Relaxed structures: Au5Ag2

Films of Au5Ag2 with (001) faces were cut to different thicknesses. Each has the bulk's composition, and bare surfaces. Indices refer to the conventional cell of the ordered crystal (C2/c). On the hexagonal axes of the simpler crystal in which Ag and Au aren't told apart, (001) is of the type {11-23}. The in-plane lattice was held at the bulk's, and all atoms relaxed.

Au5Ag2 (C2/c), relaxed in PBEsol:
{"group": "C2/c", "cell": {"a": 12.768, "b": 4.973, "c": 7.463, "beta": 92.15}, "sites": [["Ag", "8f", 0.0712, 0.1648, 0.1064], ["Au", "4e", 0, 0.3352, 0.75], ["Au", "8f", 0.1423, 0.3355, 0.4637], ["Au", "8f", 0.2135, 0.1648, 0.8206]]}

The (001) surface of Au5Ag2 (C2/c), 3.7 Å film, relaxed in r2SCAN:
7
Lattice="5.03 0 0 -2.515 6.4593 0 0 0 16.1877" pbc="T T F"
Au 3.335 1.825 6.796
Ag 1.722 5.648 6.928
Au 0.825 2.684 7.617
Au 1.638 0.071 8.094
Au 3.34 3.918 8.57
Ag 4.237 0.953 9.26
Au 0.82 4.777 9.391

The (001) surface of Au5Ag2 (C2/c), 3.7 Å film, relaxed in PBEsol:
7
Lattice="4.9731 0 0 -2.4866 6.3839 0 0 0 16.1877" pbc="T T F"
Au 3.304 1.797 6.775
Ag 1.687 5.557 6.963
Au 0.828 2.674 7.615
Au 1.613 0.07 8.094
Au 3.315 3.85 8.572
Ag 4.173 0.967 9.225
Au 0.817 4.728 9.413

The (001) surface of Au5Ag2 (C2/c), 7.5 Å film, relaxed in r2SCAN:
14
Lattice="5.03 0 0 -2.515 6.4593 0 0 0 19.9167" pbc="T T F"
Au 3.392 1.781 6.714
Ag 1.582 5.547 7.052
Au 0.859 2.781 7.504
Au 1.597 0.082 8.014
Au 3.366 3.884 8.497
Ag 4.197 1.035 9.242
Au 0.794 4.706 9.641
Au 1.721 2.037 10.276
Ag -1.682 5.709 10.675
Au -0.851 2.86 11.42
Au 3.433 0.202 11.902
Au 1.656 3.963 12.413
Ag 0.933 1.197 12.865
Au -0.877 4.963 13.203

The (001) surface of Au5Ag2 (C2/c), 7.5 Å film, relaxed in PBEsol:
14
Lattice="4.9731 0 0 -2.4866 6.3839 0 0 0 19.9167" pbc="T T F"
Au 3.345 1.766 6.732
Ag 1.581 5.479 7.092
Au 0.844 2.755 7.537
Au 1.59 0.071 8.043
Au 3.326 3.815 8.549
Ag 4.153 1.015 9.23
Au 0.789 4.664 9.66
Au 1.698 2.001 10.256
Ag -1.667 5.65 10.687
Au -0.839 2.85 11.368
Au 3.383 0.211 11.874
Au 1.643 3.91 12.379
Ag 0.906 1.186 12.825
Au -0.858 4.899 13.184

The (001) surface of Au5Ag2 (C2/c), 11.2 Å film, relaxed in r2SCAN:
21
Lattice="5.03 0 0 -2.515 6.4593 0 0 0 23.6456" pbc="T T F"
Au 3.407 1.779 6.678
Ag 1.593 5.544 7.053
Au 0.873 2.792 7.502
Au 1.608 0.077 7.973
Au 3.382 3.881 8.495
Ag 4.213 1.021 9.202
Au 0.817 4.724 9.662
Au 1.7 2 10.251
Ag -1.673 5.71 10.718
Au -0.836 2.946 11.285
Au 3.354 0.213 11.823
Au 1.679 3.94 12.36
Ag 0.842 1.176 12.928
Au -0.815 4.887 13.395
Au 3.332 2.162 13.984
Ag 1.698 5.865 14.443
Au 0.867 3.005 15.151
Au 1.608 0.35 15.672
Au 3.388 4.095 16.144
Ag 4.108 1.342 16.593
Au 0.892 5.107 16.967

The (001) surface of Au5Ag2 (C2/c), 11.2 Å film, relaxed in PBEsol:
21
Lattice="4.9731 0 0 -2.4866 6.3839 0 0 0 23.6456" pbc="T T F"
Au 3.36 1.762 6.718
Ag 1.59 5.478 7.102
Au 0.858 2.759 7.546
Au 1.601 0.069 8.03
Au 3.337 3.816 8.553
Ag 4.166 1.008 9.219
Au 0.809 4.674 9.685
Au 1.679 1.977 10.256
Ag -1.657 5.645 10.739
Au -0.828 2.915 11.289
Au 3.313 0.211 11.823
Au 1.659 3.891 12.356
Ag 0.83 1.161 12.907
Au -0.808 4.829 13.39
Au 3.296 2.132 13.961
Ag 1.679 5.798 14.427
Au 0.851 2.989 15.092
Au 1.601 0.353 15.616
Au 3.344 4.046 16.1
Ag 4.076 1.327 16.544
Au 0.873 5.044 16.927
